Relaxed structures: Ti4CrFe2Ni

Films of Ti4CrFe2Ni with (11-20) faces were cut to different thicknesses. Each has the bulk's composition, and bare surfaces. The in-plane lattice was held at the bulk's, and all atoms relaxed.

The (11-20) surface of Ti4CrFe2Ni (R3m), 4.2 Å film, relaxed in PBE (doubtful):
16
Lattice="7.2772 0 0 -2.4549 6.897 0 0 0 15.1134" pbc="T T F"
Ti 6.144 0.903 6.474
Ti 3.591 2.595 6.534
Ti 1.146 4.269 6.547
Ti -1.231 6.041 6.486
Cr 1.232 6.893 6.6
Fe 1.213 1.732 6.746
Ni 3.601 5.169 6.657
Fe 6.005 3.435 6.788
Fe 4.777 6.883 8.325
Fe -0.015 5.18 8.367
Ni 4.828 1.721 8.456
Cr 2.46 3.444 8.513
Ti 2.373 0.821 8.567
Ti -0.004 2.593 8.627
Ti 4.917 4.351 8.64
Ti 2.363 6.043 8.579

The (11-20) surface of Ti4CrFe2Ni (R3m), 6.3 Å film, relaxed in PBE (doubtful):
24
Lattice="7.2772 0 0 -2.4549 6.897 0 0 0 17.2267" pbc="T T F"
Ti 6.145 0.92 6.499
Ti 3.597 2.567 6.501
Ti 1.145 4.25 6.519
Ti -1.192 6.04 6.5
Cr 1.17 6.883 6.485
Fe 1.234 1.683 6.648
Fe -1.234 3.47 6.687
Ni 3.595 5.207 6.668
Fe 7.248 0.023 8.613
Ti 2.381 0.848 8.613
Ni 4.81 1.679 8.613
Ti -0.029 2.613 8.613
Cr 2.416 3.432 8.613
Ti 4.895 4.312 8.613
Fe -0.013 5.224 8.613
Ti 2.373 6.04 8.613
Fe -1.234 3.47 10.54
Fe 1.234 1.683 10.579
Ni 3.595 5.207 10.559
Ti 6.145 0.92 10.728
Ti 3.597 2.567 10.726
Ti 1.145 4.25 10.708
Ti -1.192 6.04 10.727
Cr 1.17 6.883 10.741

The (11-20) surface of Ti4CrFe2Ni (R3m), 8.5 Å film, relaxed in PBE (doubtful):
32
Lattice="7.2772 0 0 -2.4549 6.897 0 0 0 19.3401" pbc="T T F"
Ti 6.15 0.925 6.486
Ti 3.589 2.572 6.481
Ti 1.141 4.247 6.525
Ti -1.196 6.047 6.511
Cr 1.193 6.878 6.522
Ni 3.607 5.2 6.641
Fe 1.229 1.679 6.676
Fe 6.023 3.448 6.719
Fe 7.258 0.014 8.585
Ti 2.39 0.859 8.613
Ni 4.835 1.705 8.603
Ti -0.002 2.601 8.629
Cr 2.422 3.446 8.568
Ti 4.871 4.318 8.587
Fe -0.029 5.202 8.593
Ti 2.375 6.035 8.576
Fe 1.198 1.754 10.747
Ti 1.162 4.308 10.727
Ni 3.607 5.154 10.737
Ti -1.23 6.05 10.711
Ti 6.098 0.869 10.753
Ti 3.603 2.586 10.764
Fe 6.03 3.463 10.755
Cr 1.194 6.895 10.772
Fe 7.25 -0.001 12.621
Ni 4.835 1.751 12.699
Fe 0.002 5.128 12.664
Ti 2.369 0.799 12.815
Ti 0.031 2.598 12.829
Cr 2.421 3.43 12.818
Ti 4.923 4.373 12.854
Ti 2.362 6.02 12.859

The (11-20) surface of Ti4CrFe2Ni (R3m), 10.6 Å film, relaxed in PBE (doubtful):
40
Lattice="7.2772 0 0 -2.4549 6.897 0 0 0 21.4535" pbc="T T F"
Ti 6.153 0.928 6.47
Ti 3.591 2.573 6.472
Ti 1.136 4.241 6.522
Ti -1.194 6.043 6.5
Cr 1.199 6.881 6.523
Ni 3.612 5.197 6.643
Fe 1.219 1.675 6.68
Fe 6.02 3.447 6.718
Fe 7.26 0.007 8.602
Ti 2.385 0.853 8.614
Ni 4.84 1.709 8.594
Ti -0.002 2.6 8.636
Cr 2.421 3.449 8.586
Ti 4.876 4.325 8.597
Fe -0.029 5.198 8.602
Ti 2.377 6.035 8.576
Cr 3.654 0.01 10.727
Ti 6.086 0.861 10.727
Fe 1.174 1.723 10.727
Ti 3.592 2.572 10.727
Fe 6.034 3.457 10.727
Ti 1.17 4.313 10.727
Ni 3.628 5.176 10.727
Ti -1.199 6.056 10.727
Ti 2.385 0.853 12.839
Ti -0.002 2.6 12.818
Fe 7.26 0.007 12.851
Ni 4.84 1.709 12.859
Cr 2.421 3.449 12.867
Ti 4.876 4.325 12.857
Fe -0.029 5.198 12.852
Ti 2.377 6.035 12.878
Fe 6.02 3.447 14.735
Fe 1.219 1.675 14.773
Ni 3.612 5.197 14.81
Ti 1.136 4.241 14.931
Cr 1.199 6.881 14.931
Ti 6.153 0.928 14.984
Ti 3.591 2.573 14.982
Ti -1.194 6.043 14.953
